Relaxed structures: Nb4MnRu

The Mn and Ru atoms of Nb4MnRu were arranged in different patterns on the sites that they share. All patterns used one cell of 12 atoms with 4 of these sites, and the atoms and the lattice relaxed.

Nb4MnRu (Pmmn), relaxed in r2SCAN (VASP):
{"group": "Pmmn", "origin": 2, "cell": {"a": 3.153, "b": 4.503, "c": 13.531}, "sites": [["Mn", "2a", 0.25, 0.25, 0.332], ["Nb", "2a", 0.25, 0.25, 0.6674], ["Nb", "2a", 0.25, 0.25, 0.9981], ["Nb", "2b", 0.25, 0.75, 0.5071], ["Nb", "2b", 0.25, 0.75, 0.8234], ["Ru", "2b", 0.25, 0.75, 0.17]]}

Nb4MnRu (Pmmn), relaxed in PBEsol (GPAW):
{"group": "Pmmn", "origin": 2, "cell": {"a": 3.13, "b": 4.478, "c": 13.356}, "sites": [["Mn", "2a", 0.25, 0.25, 0.3326], ["Nb", "2a", 0.25, 0.25, 0.6674], ["Nb", "2a", 0.25, 0.25, 0.9986], ["Nb", "2b", 0.25, 0.75, 0.506], ["Nb", "2b", 0.25, 0.75, 0.8235], ["Ru", "2b", 0.25, 0.75, 0.1697]]}

Nb4MnRu (Amm2), relaxed in r2SCAN (VASP):
{"group": "Amm2", "cell": {"a": 4.495, "b": 3.156, "c": 13.552}, "sites": [["Mn", "2a", 0, 0, 0.3332], ["Nb", "2a", 0, 0, 0.6767], ["Nb", "2a", 0, 0, 0.996], ["Nb", "2b", 0.5, 0, 0.5048], ["Nb", "2b", 0.5, 0, 0.8328], ["Ru", "2b", 0.5, 0, 0.171]]}

Nb4MnRu (Amm2), relaxed in PBEsol (GPAW):
{"group": "Amm2", "cell": {"a": 4.471, "b": 3.131, "c": 13.379}, "sites": [["Mn", "2a", 0, 0, 0.3336], ["Nb", "2a", 0, 0, 0.6765], ["Nb", "2a", 0, 0, 0.9969], ["Nb", "2b", 0.5, 0, 0.5042], ["Nb", "2b", 0.5, 0, 0.8326], ["Ru", "2b", 0.5, 0, 0.1707]]}

Nb4MnRu (Pmma), relaxed in PBEsol (GPAW):
{"group": "Pmma", "cell": {"a": 4.484, "b": 3.129, "c": 13.338}, "sites": [["Mn", "2e", 0.25, 0, 0.9197], ["Nb", "2e", 0.25, 0, 0.248], ["Nb", "2e", 0.25, 0, 0.5834], ["Nb", "2f", 0.25, 0.5, 0.0737], ["Nb", "2f", 0.25, 0.5, 0.7595], ["Ru", "2f", 0.25, 0.5, 0.417]]}
